Relaxed structures: Mg4STe3

In Mg4STe3, every S atom was replaced by O or Se. Each began in the structure of Mg4STe3, and the atoms and the lattice relaxed within its symmetry.

Mg4STe3 (R3m), relaxed in vdW-DF-cx (SIESTA):
{"group": "R3m", "cell": {"a": 4.461, "c": 43.893}, "sites": [["Mg", "3a", 0, 0, 0.1184], ["Mg", "3a", 0, 0, 0.382], ["Mg", "3a", 0, 0, 0.6274], ["Mg", "3a", 0, 0, 0.8728], ["S", "3a", 0, 0, 0.4384], ["Te", "3a", 0, 0, 0.1825], ["Te", "3a", 0, 0, 0.6915], ["Te", "3a", 0, 0, 0.937]]}

Mg4OTe3 (R3m), unstable to distortion according to a learned potential, relaxed in PBEsol (our DFT code):
{"group": "R3m", "cell": {"a": 4.243, "c": 42.362}, "sites": [["Mg", "3a", 0, 0, 0.1289], ["Mg", "3a", 0, 0, 0.3694], ["Mg", "3a", 0, 0, 0.6094], ["Mg", "3a", 0, 0, 0.8876], ["O", "3a", 0, 0, 0.5642], ["Te", "3a", 0, 0, 0.0636], ["Te", "3a", 0, 0, 0.3041], ["Te", "3a", 0, 0, 0.8228]]}

Mg4SeTe3 (R3m), relaxed in vdW-DF-cx (SIESTA):
{"group": "R3m", "cell": {"a": 4.516, "c": 44.309}, "sites": [["Mg", "3a", 0, 0, 0.1208], ["Mg", "3a", 0, 0, 0.3794], ["Mg", "3a", 0, 0, 0.6264], ["Mg", "3a", 0, 0, 0.8736], ["Se", "3a", 0, 0, 0.4383], ["Te", "3a", 0, 0, 0.1844], ["Te", "3a", 0, 0, 0.69], ["Te", "3a", 0, 0, 0.9371]]}

Mg4SeTe3 (R3m), held on the lattice of Mg4STe3, relaxed in r2SCAN (our DFT code):
{"group": "R3m", "cell": {"a": 4.423, "c": 43.604}, "sites": [["Mg", "3a", 0, 0, 0.1264], ["Mg", "3a", 0, 0, 0.3734], ["Mg", "3a", 0, 0, 0.6203], ["Mg", "3a", 0, 0, 0.8794], ["Se", "3a", 0, 0, 0.5617], ["Te", "3a", 0, 0, 0.0629], ["Te", "3a", 0, 0, 0.31], ["Te", "3a", 0, 0, 0.8159]]}

Mg4SeTe3 (R3m), held on the lattice of Mg4STe3, relaxed in PBEsol (our DFT code):
{"group": "R3m", "cell": {"a": 4.403, "c": 43.471}, "sites": [["Mg", "3a", 0, 0, 0.1264], ["Mg", "3a", 0, 0, 0.3733], ["Mg", "3a", 0, 0, 0.6201], ["Mg", "3a", 0, 0, 0.8795], ["Se", "3a", 0, 0, 0.5615], ["Te", "3a", 0, 0, 0.063], ["Te", "3a", 0, 0, 0.31], ["Te", "3a", 0, 0, 0.8161]]}
